Computed properties of Mg3P (Pm-3m)

This crystal was modelled from Mg3Sb (Pm-3m) by replacing Sb by P.

How was it computed?
VASP relaxed the cell in r2SCAN, with PBE PAW potentials (Mg, P), a 450 eV cutoff, Gaussian smearing of 0.1 eV. A copy was also relaxed with PBEsol (VASP), the machine-learned potential PET-OMAD-S and LDA (Quantum ESPRESSO).

Computing times, on virtual CPUs of a shared Intel Xeon server
Method | k-points | One run
r2SCAN (VASP) | 8×8×8 | not given
r2SCAN (GPAW) | 8×8×8 | 76 s on 2 CPUs
PBEsol (VASP) | 8×8×8 | not given
LDA (Quantum ESPRESSO) | 8×8×8 | not given
rSCAN (VASP) | 8×8×8 | not given
PET-OMAD-S | n/a | under 1 s on 1 CPU
One run is the wall time to compute the 4-atom cell from scratch, at fixed geometry with those k-points, plus any analysis of its bands, orbitals and charges, which differs between methods.

A machine-learned potential finds that this structure, once disturbed, distorts and gains at least 120 meV per atom. The formation energy's elemental references include orthorhombic P. The Fermi velocity is from interpolated bands, which at times puts it 10 to 20% too low. The density of states is a broadened average over interpolated bands, and can be 20% or more from the value at the Fermi level itself.

Where are the atoms?
Cubic, Pm-3m (No. 221), with a = 4.208 Å
Mg 3c (0, 1/2, 1/2)
P 1a (0, 0, 0)

What is known of its stability?
At 0 K, PBEsol finds no imaginary vibration at the zone centre, though PET-OMAD-S finds almost no stiffness against one strain.

What does the calculation predict?
Property | r2SCAN | PBEsol | PET-OMAD-S | LDA
Formation energy (eV/atom) | −0.139 | −0.153 | −0.165 | −0.171
Volume per atom (Å³) | 18.62 | 18.64 | 18.66 | 17.96
Bulk modulus (GPa) | 54 | 53 | n/a | 56
Density of states at E_F (states/eV per atom) | 0.37 | 0.38 | n/a | 0.37
Shear modulus (GPa) | 17 | n/a | n/a | n/a
Debye temperature from elasticity (K) | 344 | n/a | n/a | n/a
Highest phonon at Γ (cm⁻¹) | n/a | 301 | 319 | 305
Mean Fermi velocity (10⁵ m/s) | 8.8 | 8.7 | n/a | 8.7

It has no band gap in r2SCAN, and the states at the Fermi level are mainly Mg s and Mg p.